Trigonal In3As2 from first principles

In3As2 was derived from In3Sb2 (P-3m1) by replacing Sb by As.

r2SCAN: meta-GGA DFT (our DFT code), gave the structure
PBEsol: plane-wave DFT (our DFT code), relaxed for itself
RPA@r2SCAN: random-phase approximation (VASP), at the r2SCAN geometry
MACE-MPA-0: machine-learned potential, relaxed for itself

Computing times, on virtual CPUs of a shared AMD EPYC server
Method | k-points | One run
r2SCAN (our DFT code) | 8×8×5 | 32 s on 1 CPU
PBEsol (our DFT code) | 8×8×5 | 20 s on 1 CPU
r2SCAN+SOC (our DFT code) | 8×8×5 | 57 s on 1 CPU
HSE06 (our DFT code) | 7×7×4 | 47 s on 2 CPUs
HSE03 (our DFT code) | 7×7×4 | 54 s on 2 CPUs
RPA@r2SCAN (VASP) | n/a | not given
MACE-MPA-0 | n/a | under 1 s on 1 CPU
One run is the wall time to compute the 5-atom cell from scratch, at fixed geometry with those k-points, plus any analysis of its bands, orbitals and charges, which differs between methods. The RPA's time for a cell covers about twenty starts of its program, on the primitive cell and several k-meshes, which count as one run.

The RPA's numerical error is about 5 meV per atom in a crystal with a clear gap and 15 in one without, or at times three times that, so it doesn't resolve smaller differences. The density of states is a broadened average over interpolated bands, and can be 20% or more from the value at the Fermi level itself.

data_In3As2
_symmetry_space_group_name_H-M 'P-3m1'
_symmetry_Int_Tables_number 164
_cell_length_a 4.688
_cell_length_b 4.688
_cell_length_c 6.998
_cell_angle_alpha 90
_cell_angle_beta 90
_cell_angle_gamma 120
loop_
_atom_site_label
_atom_site_fract_x
_atom_site_fract_y
_atom_site_fract_z
In1 0 0 0
In2 0.3333 0.6667 0.3455
As1 0.6667 0.3333 0.2433

At 0 K, r2SCAN finds no imaginary vibration at the zone centre, though PBEsol finds it unstable against strain.

Property | r2SCAN | PBEsol | RPA@r2SCAN | MACE-MPA-0
Formation energy (eV/atom) | −0.080 | −0.010 | −0.041 | −0.042
Volume per atom (Å³) | 26.64 | 25.33 | n/a | 28.66
Density of states at E_F (states/eV per atom) | 0.33 | 0.32 | n/a | n/a
Highest phonon at Γ (cm⁻¹) | 152 | 149 | n/a | 147

It has no band gap in r2SCAN, and the states at the Fermi level are mainly In s, In p and As p. It has none in HSE06 or HSE03 either.